Trigonal Sc2AlRu3 from first principles

This crystal was modelled from ScRu (Pm-3m) by replacing 33.3% of the Sc by Al in an ordered pattern.

The geometry is from PBE (VASP, 450 eV cutoff) under symmetry constraints. Values from the machine-learned potential PET-MAD-S 1.6 follow a separate relaxation.

Computing times, on virtual CPUs of a shared server
Method | k-points | One run
PBE (VASP) | 10×10×7 | 2 min on 1 CPU
LAK (VASP) | 10×10×7 | 4.1 min on 1 CPU
PET-MAD-S 1.6 | n/a | under 1 s on 1 CPU
One run is the wall time to compute the 6-atom cell from scratch, at fixed geometry with those k-points, plus any analysis of its bands, orbitals and charges, which differs between methods.

The plasma energy is the unscreened one, from the bands' slopes on the Fermi surface, which was sampled on a fine grid of its own, and not on the k-mesh. It is not the plasmon's energy, which is shifted by transitions between bands. Among metals that have been measured, Drude fits to optical data mostly come within 10% of such values for simple and noble metals. They are up to about 40% lower for transition metals and their compounds, and lower still for strongly correlated ones. The mean over directions is a root mean square. The product ρλ of resistivity and mean free path follows from the Fermi surface alone, which was sampled on a fine grid of its own, and not on the k-mesh. It assumes one mean free path λ for all electrons, and gives neither ρ nor λ by itself. The smaller it is, the less resistivity a thin film's or wire's surfaces add. As a guide to real films it is rough: among metals that have been measured, fits to resistivity against thickness match it for some, and are larger for most, at times tenfold. The mean over directions is a harmonic one.

The crystal is trigonal (P-3m1). Its primitive cell in extended XYZ format, in Å:
6
Lattice="3.1532 0 3.1532 0 3.1532 3.1532 -3.1267 -3.1267 3.1267" pbc="T T T"
Al -1.555 -1.555 4.708
Sc 1.598 1.598 4.708
Sc -1.581 -1.581 1.581
Ru -3.101 -3.101 3.101
Ru 0.009 0.009 3.144
Ru -0.008 -0.008 6.314

Property | Method and value
Formation energy (eV/atom) | PBE gives −0.532, PET-MAD-S 1.6 gives −0.604
Volume per atom (Å³) | PBE gives 15.54, PET-MAD-S 1.6 gives 15.34
Drude plasma energy (mean over directions), in eV | PBE gives 4.53
Resistivity times mean free path, ρλ (mean over directions), in 10⁻¹⁶ Ω m² | PBE gives 10.64

It has no band gap in PBE, and the states at the Fermi level are mainly Ru d.

At 0 K, PBE finds no imaginary vibration at the zone centre. Its PBE energy of mixing from ScRu and AlRu in the Pm-3m structure is +18 meV/atom.